Ta2PdPtGe2 (Pmc21)

This crystal was modelled from NbPtGe (Pnma) by replacing 50% of the Pt by Pd in an ordered pattern, then replacing Nb by Ta.

Method
Structure relaxed by PBEsol in our DFT code. Relaxed separately: the machine-learned potential MACE-MPA-0.

Computing times, on virtual CPUs of a shared AMD EPYC server
Method | k-points | One run
PBEsol (our DFT code) | 5×8×4 | 1.8 min on 1 CPU
r2SCAN (VASP) | 5×8×4 | not given
HSE06 (our DFT code) | 3×5×3 | 90 s on 2 CPUs
MACE-MPA-0 | n/a | under 1 s on 1 CPU
One run is the wall time to compute the 12-atom cell from scratch, at fixed geometry with those k-points, plus any analysis of its bands, orbitals and charges, which differs between methods.

The density of states is a broadened average over interpolated bands, and can be 20% or more from the value at the Fermi level itself.

Structure
Orthorhombic, Pmc21 (No. 26), with a = 3.838 Å, b = 7.554 Å, c = 6.450 Å
Ge 2b (1/2, 0.116, 0.232), 2a (0, 0.624, 0.267)
Ta 2b (1/2, 0.413, 0.471), 2a (0, 0.088, 0.527)
Pd 2b (1/2, 0.187, 0.849)
Pt 2a (0, 0.316, 0.154)

Stability
At 0 K, MACE-MPA-0 finds no imaginary vibration in a supercell of 48 atoms.

Properties
Method | Formation energy (eV/atom) | Volume per atom (Å³) | Bulk modulus (GPa) | Density of states within 0.4 eV of E_F (states/eV per atom)
PBEsol | −0.466 | 15.58 | n/a | 0.54
MACE-MPA-0 | −0.428 | 15.94 | 200 | n/a

It has no band gap in PBEsol.